Relaxed structures: ReB2

The amount of Mo in ReB2 was varied, by putting it in place of one Re atom in cells of 24 and 12 atoms. In each cell the atoms and the lattice relaxed.

ReB2 (P63/mmc), relaxed in optB88-vdW (VASP):
{"group": "P6_3/mmc", "cell": {"a": 2.921, "c": 7.52}, "sites": [["B", "4f", "1/3", "2/3", 0.5473], ["Re", "2c", "1/3", "2/3", 0.25]]}

ReB2 (P63/mmc), relaxed in LAK (VASP):
{"group": "P6_3/mmc", "cell": {"a": 2.918, "c": 7.496}, "sites": [["B", "4f", "1/3", "2/3", 0.5473], ["Re", "2c", "1/3", "2/3", 0.25]]}

Mo substituting for Re in ReB2 (P63/mmc), 12.5% Mo, relaxed in r2SCAN (VASP):
{"group": "P-6m2", "cell": {"a": 5.81, "c": 7.511}, "sites": [["B", "2g", 0, 0, 0.2033], ["B", "2h", "1/3", "2/3", 0.2986], ["B", "6n", 0.3338, 0.1669, 0.2955], ["B", "6n", 0.5002, 0.0004, 0.2025], ["Mo", "1b", 0, 0, 0.5], ["Re", "1c", "1/3", "2/3", 0], ["Re", "3j", 0.3343, 0.1671, 0], ["Re", "3k", 0.0012, 0.5006, 0.5]]}

Mo substituting for Re in ReB2 (P63/mmc), 12.5% Mo, relaxed in PBEsol (Quantum ESPRESSO):
{"group": "P-6m2", "cell": {"a": 5.778, "c": 7.488}, "sites": [["B", "2g", 0, 0, 0.2028], ["B", "2h", "1/3", "2/3", 0.2988], ["B", "6n", 0.3339, 0.1669, 0.2959], ["B", "6n", 0.5002, 0.0003, 0.2022], ["Mo", "1b", 0, 0, 0.5], ["Re", "1c", "1/3", "2/3", 0], ["Re", "3j", 0.3341, 0.1671, 0], ["Re", "3k", 0.0009, 0.5004, 0.5]]}

Mo substituting for Re in ReB2 (P63/mmc), 12.5% Mo, relaxed in optB88-vdW (VASP):
{"group": "P-6m2", "cell": {"a": 5.835, "c": 7.559}, "sites": [["B", "2g", 0, 0, 0.2042], ["B", "2h", "1/3", "2/3", 0.2979], ["B", "6n", 0.3336, 0.1668, 0.295], ["B", "6n", 0.5002, 0.0004, 0.2033], ["Mo", "1b", 0, 0, 0.5], ["Re", "1c", "1/3", "2/3", 0], ["Re", "3j", 0.3342, 0.1671, 0], ["Re", "3k", 0.0011, 0.5005, 0.5]]}

Mo substituting for Re in ReB2 (P63/mmc), 25% Mo, relaxed in r2SCAN (VASP):
12
Lattice="2.5156 1.4524 0 -2.5156 1.4524 0 0 0 15.1135" pbc="T T T"
B 0.839 1.452 0.341
Re -0.839 1.452 1.854
B 0.839 1.452 3.398
B -0.839 1.452 4.064
Mo 0.839 1.452 5.668
B -0.839 1.452 7.271
B 0.839 1.452 7.937
Re -0.839 1.452 9.481
B 0.839 1.452 10.994
B -0.839 1.452 11.712
Re 0.839 1.452 13.224
B -0.839 1.452 14.737

Mo substituting for Re in ReB2 (P63/mmc), 25% Mo, relaxed in PBEsol (Quantum ESPRESSO):
12
Lattice="2.5015 1.4442 0 -2.5015 1.4442 0 0 0 15.0615" pbc="T T T"
B 0.834 1.444 0.342
Re -0.834 1.444 1.851
B 0.834 1.444 3.384
B -0.834 1.444 4.058
Mo 0.834 1.444 5.648
B -0.834 1.444 7.238
B 0.834 1.444 7.912
Re -0.834 1.444 9.445
B 0.834 1.444 10.954
B -0.834 1.444 11.673
Re 0.834 1.444 13.179
B -0.834 1.444 14.685

Mo substituting for Re in ReB2 (P63/mmc), 25% Mo, relaxed in optB88-vdW (VASP):
12
Lattice="2.5259 1.4583 0 -2.5259 1.4583 0 0 0 15.2051" pbc="T T T"
B 0.842 1.458 0.339
Re -0.842 1.458 1.868
B 0.842 1.458 3.428
B -0.842 1.458 4.089
Mo 0.842 1.458 5.702
B -0.842 1.458 7.315
B 0.842 1.458 7.976
Re -0.842 1.458 9.536
B 0.842 1.458 11.065
B -0.842 1.458 11.776
Re 0.842 1.458 13.304
B -0.842 1.458 14.833

Mo substituting for Re in ReB2 (P63/mmc), 25% Mo, relaxed in LAK (VASP):
12
Lattice="2.5259 1.4583 0 -2.5259 1.4583 0 0 0 15.1793" pbc="T T T"
B 0.842 1.458 0.336
Re -0.842 1.458 1.857
B 0.842 1.458 3.413
B -0.842 1.458 4.067
Mo 0.842 1.458 5.692
B -0.842 1.458 7.317
B 0.842 1.458 7.971
Re -0.842 1.458 9.527
B 0.842 1.458 11.049
B -0.842 1.458 11.759
Re 0.842 1.458 13.282
B -0.842 1.458 14.805
